Computed properties of Sc3AsTe (P21/m)

The starting structure is a calculated one from the Alexandria database (agm005879702).

r2SCAN: meta-GGA DFT (our DFT code), gave the structure
HSE06: hybrid DFT (our DFT code), at the r2SCAN geometry
PBEsol: plane-wave DFT (our DFT code), relaxed for itself
PET-OMat-S: machine-learned potential, relaxed for itself

Computing times, on virtual CPUs of a shared AMD EPYC server
Method | k-points | One run
r2SCAN (our DFT code) | 5×9×4 | 1.7 min on 1 CPU
r2SCAN (GPAW) | 5×9×4 | not given
PBEsol (our DFT code) | 5×9×4 | 49 s on 1 CPU
OFR2 (VASP) | 5×9×4 | not given
r2SCAN+SOC (our DFT code) | 5×9×4 | 1.8 min on 2 CPUs
HSE06 (our DFT code) | 5×9×4 | 49 s on 8 CPUs
PET-OMat-S | n/a | under 1 s on 1 CPU
One run is the wall time to compute the 10-atom cell from scratch, at fixed geometry with those k-points, plus any analysis of its bands, orbitals and charges, which differs between methods.

HSE06 tends to make a metal's bands too wide and its moments too large, so a GGA is often nearer to measurement. The density of states is a broadened average over interpolated bands, and can be 20% or more from the value at the Fermi level itself.

The crystal is monoclinic (P21/m). Its primitive cell in extended XYZ format, in Å:
10
Lattice="6.5083 0 0.0095 0 3.9764 0 -0.9057 0 8.753" pbc="T T T"
Sc -0.036 2.982 1.473
Sc 5.639 0.994 7.29
Sc 3.241 2.982 1.517
Sc 2.362 0.994 7.245
Sc 3.911 2.982 5.122
Sc 1.691 0.994 3.641
As 3.981 2.982 8.046
As 1.621 0.994 0.717
Te 0.749 2.982 5.705
Te 4.853 0.994 3.057

Property | r2SCAN | HSE06 | PBEsol | PET-OMat-S
Formation energy (eV/atom) | −1.192 | n/a | −1.082 | −1.019
Volume per atom (Å³) | 22.66 | n/a | 21.83 | 22.80
Bulk modulus (GPa) | n/a | n/a | 77 | 70
Density of states at E_F (states/eV per atom) | 0.75 | 0.54 | 0.84 | n/a
Shear modulus (GPa) | n/a | n/a | 41 | 35
Debye temperature from elasticity (K) | n/a | n/a | 335 | 311
Highest phonon at Γ (cm⁻¹) | n/a | n/a | 278 | 262

It has no band gap in r2SCAN, and the states at the Fermi level are mainly Sc d. It has none in HSE06 either.

At 0 K, PBEsol finds no imaginary vibration at the zone centre.